Crystal record: TaCo2Te3 (P21/m)

The starting structure is a calculated one from the Alexandria database (agm002143941).

Method
The geometry is from r2SCAN+rVV10 (VASP, 450 eV cutoff) under symmetry constraints. Single-point runs followed with the hybrid HSE06 (VASP). Values from rev-vdW-DF2 (VASP) follow a separate relaxation.

Computing times, on virtual CPUs of a shared Intel Xeon server
Method | k-points | One run
r2SCAN+rVV10 (VASP) | 4×8×3 | not given
rev-vdW-DF2 (VASP) | 4×8×3 | not given
HSE06 (VASP) | 3×5×2 | not given
PBEsol+DMFT (w2dynamics) | 10×6×4 | 11 min on 16 CPUs
One run is the wall time to compute the 12-atom cell from scratch, at fixed geometry with those k-points, plus any analysis of its bands, orbitals and charges, which differs between methods. DMFT's k-points and times are for primitive cells, which can have fewer atoms, and one run covers its bands and all the iterations of its loop.

r2SCAN+rVV10 tends to overstate a metal's moments. The density of states is a broadened average over interpolated bands, and can be 20% or more from the value at the Fermi level itself. Bulk TaCo2Te3 was computed with parallel spins. At its relaxed geometry under rev-vdW-DF2, one antiparallel start ends about 75 meV per magnetic atom higher, and no other order was tried. That test may not hold for r2SCAN+rVV10, which finds much larger moments.

Structure
The crystal is monoclinic (P21/m). Its primitive cell in extended XYZ format, in Å:
12
Lattice="7.5836 0 0.156 0 3.7436 0 -3.4984 0 9.6413" pbc="T T T"
Co -1.269 2.808 4.126
Co 5.354 0.936 5.671
Co 4.18 2.808 0.888
Co -0.094 0.936 8.909
Te 1.472 2.808 8.084
Te 2.613 0.936 1.713
Te 3.785 2.808 4.936
Te 0.3 0.936 4.861
Te 6.609 2.808 1.738
Te -2.524 0.936 8.06
Ta -0.917 2.808 6.754
Ta 5.002 0.936 3.044

Properties
Property | r2SCAN+rVV10 | HSE06 | rev-vdW-DF2
Formation energy (eV/atom) | −0.255 | n/a | −0.227
Spin moment per atom (μB) | 0.41 | 0.50 | 0.21
Volume per atom (Å³) | 22.98 | n/a | 22.34
Density of states within 0.4 eV of E_F (states/eV per atom) | 0.44 | n/a | 0.84

It has no band gap in r2SCAN+rVV10, and the states at the Fermi level are mainly Co d. Dynamical mean-field theory (PBEsol+DMFT in w2dynamics; U = 7.3 eV and J = 0.88 eV on Co d; a static U of 2 eV on Te p) describes the paramagnet at 600 K. Such results depend on U and J, and some true Mott insulators stay metals. The paramagnet is a metal whose quasiparticles are damped, so its mass enhancement is rough. It has a mass enhancement of 2.1 and unscreened d moments of up to 1.0 μB.